Relaxed structures: WMo3S8

Shear strain was applied to WMo3S8 between [100] and [001]. The strain is the decrease of the right angle between them, in hundredths of a radian. Indices refer to the conventional cell of the ordered crystal (Imm2). On the hexagonal axes of the simpler crystal in which Mo and W aren't told apart, [001] is of the type <10-10> and [100] is of the type <11-20>. Only the atoms relaxed in the strained cells.

WMo3S8 (Imm2), +1.8% shear strain between [100] and [001], relaxed in PBE+D3(BJ) (VASP):
{"group": "Cm", "cell": {"a": 6.251, "b": 24.165, "c": 3.15, "beta": 119.22}, "sites": [["Mo", "2a", 0.1676, 0.5, 0.6673], ["Mo", "4b", 0.3333, 0.25, 0.3336], ["S", "4b", 0.1665, 0.1853, 0.6687], ["S", "4b", 0.1667, 0.3147, 0.6689], ["S", "4b", 0.3334, 0.435, 0.3314], ["S", "4b", 0.3335, 0.065, 0.3311], ["W", "2a", 0.1657, 0, 0.6654]]}

WMo3S8 (Imm2), +3.6% shear strain between [100] and [001], relaxed in PBE+D3(BJ) (VASP):
{"group": "Cm", "cell": {"a": 6.202, "b": 24.165, "c": 3.15, "beta": 118.44}, "sites": [["Mo", "2a", 0.1676, 0.5, 0.6663], ["Mo", "4b", 0.3333, 0.25, 0.3347], ["S", "4b", 0.1664, 0.1853, 0.6716], ["S", "4b", 0.1665, 0.3147, 0.6717], ["S", "4b", 0.3335, 0.435, 0.3287], ["S", "4b", 0.3336, 0.065, 0.328], ["W", "2a", 0.1658, 0, 0.6644]]}

WMo3S8 (Imm2), +5.4% shear strain between [100] and [001], relaxed in PBE+D3(BJ) (VASP):
{"group": "Cm", "cell": {"a": 6.153, "b": 24.165, "c": 3.151, "beta": 117.66}, "sites": [["Mo", "2a", 0.1678, 0.5, 0.665], ["Mo", "4b", 0.333, 0.25, 0.3359], ["S", "4b", 0.1659, 0.1853, 0.6745], ["S", "4b", 0.1661, 0.3147, 0.6746], ["S", "4b", 0.334, 0.435, 0.326], ["S", "4b", 0.3341, 0.065, 0.3249], ["W", "2a", 0.1661, 0, 0.6632]]}
